Relaxed structures: InAl4As4Sb

In InAl4As4Sb, every In atom was replaced by B or Ga. Each began in the structure of InAl4As4Sb, and the atoms and the lattice relaxed within its symmetry.

InAl4As4Sb (Imm2), relaxed in r2SCAN:
{"group": "Imm2", "cell": {"a": 4.145, "b": 4.145, "c": 29.304}, "sites": [["Al", "2b", 0, 0.5, 0.2079], ["Al", "2b", 0, 0.5, 0.3957], ["Al", "2b", 0, 0.5, 0.5978], ["Al", "2b", 0, 0.5, 0.802], ["As", "2a", 0, 0, 0.0515], ["As", "2a", 0, 0, 0.255], ["As", "2a", 0, 0, 0.4418], ["As", "2a", 0, 0, 0.8488], ["In", "2b", 0, 0.5, 0.9966], ["Sb", "2a", 0, 0, 0.6529]]}

InAl4As4Sb (Imm2), relaxed in PBEsol:
{"group": "Imm2", "cell": {"a": 4.14, "b": 4.14, "c": 29.207}, "sites": [["Al", "2a", 0, 0, 0.2078], ["Al", "2a", 0, 0, 0.3958], ["Al", "2a", 0, 0, 0.5978], ["Al", "2a", 0, 0, 0.802], ["As", "2b", 0, 0.5, 0.0513], ["As", "2b", 0, 0.5, 0.255], ["As", "2b", 0, 0.5, 0.442], ["As", "2b", 0, 0.5, 0.8489], ["In", "2a", 0, 0, 0.9966], ["Sb", "2b", 0, 0.5, 0.6528]]}

BAl4As4Sb (Imm2), relaxed in r2SCAN:
{"group": "Imm2", "cell": {"a": 3.94, "b": 3.945, "c": 28.537}, "sites": [["Al", "2b", 0, 0.5, 0.1944], ["Al", "2b", 0, 0.5, 0.4132], ["Al", "2b", 0, 0.5, 0.5935], ["Al", "2b", 0, 0.5, 0.7956], ["As", "2a", 0, 0, 0.0425], ["As", "2a", 0, 0, 0.245], ["As", "2a", 0, 0, 0.4641], ["As", "2a", 0, 0, 0.6439], ["B", "2b", 0, 0.5, 0.0034], ["Sb", "2a", 0, 0, 0.8544]]}

BAl4As4Sb (Imm2), relaxed in PBEsol:
{"group": "Imm2", "cell": {"a": 3.926, "b": 3.932, "c": 28.51}, "sites": [["Al", "2b", 0, 0.5, 0.1943], ["Al", "2b", 0, 0.5, 0.4136], ["Al", "2b", 0, 0.5, 0.593], ["Al", "2b", 0, 0.5, 0.7958], ["As", "2a", 0, 0, 0.0416], ["As", "2a", 0, 0, 0.2451], ["As", "2a", 0, 0, 0.4649], ["As", "2a", 0, 0, 0.6436], ["B", "2b", 0, 0.5, 0.0033], ["Sb", "2a", 0, 0, 0.8547]]}

GaAl4As4Sb (Imm2), relaxed in PBEsol:
{"group": "Imm2", "cell": {"a": 4.083, "b": 4.084, "c": 28.789}, "sites": [["Al", "2a", 0, 0, 0.1966], ["Al", "2a", 0, 0, 0.4066], ["Al", "2a", 0, 0, 0.5999], ["Al", "2a", 0, 0, 0.7935], ["As", "2b", 0, 0.5, 0.0518], ["As", "2b", 0, 0.5, 0.245], ["As", "2b", 0, 0.5, 0.4549], ["As", "2b", 0, 0.5, 0.6483], ["Ga", "2a", 0, 0, 0.0034], ["Sb", "2b", 0, 0.5, 0.85]]}

GaAl4As4Sb (Imm2), held on the lattice of InAl4As4Sb, relaxed in r2SCAN:
{"group": "Imm2", "cell": {"a": 4.145, "b": 4.145, "c": 29.304}, "sites": [["Al", "2b", 0, 0.5, 0.2064], ["Al", "2b", 0, 0.5, 0.4], ["Al", "2b", 0, 0.5, 0.5936], ["Al", "2b", 0, 0.5, 0.8033], ["As", "2a", 0, 0, 0.0453], ["As", "2a", 0, 0, 0.2549], ["As", "2a", 0, 0, 0.4481], ["As", "2a", 0, 0, 0.8517], ["Ga", "2b", 0, 0.5, 0.9966], ["Sb", "2a", 0, 0, 0.65]]}

GaAl4As4Sb (Imm2), held on the lattice of InAl4As4Sb, relaxed in PBEsol:
{"group": "Imm2", "cell": {"a": 4.14, "b": 4.14, "c": 29.207}, "sites": [["Al", "2a", 0, 0, 0.2063], ["Al", "2a", 0, 0, 0.4], ["Al", "2a", 0, 0, 0.5936], ["Al", "2a", 0, 0, 0.8033], ["As", "2b", 0, 0.5, 0.0452], ["As", "2b", 0, 0.5, 0.2549], ["As", "2b", 0, 0.5, 0.4482], ["As", "2b", 0, 0.5, 0.8517], ["Ga", "2a", 0, 0, 0.9967], ["Sb", "2b", 0, 0.5, 0.65]]}
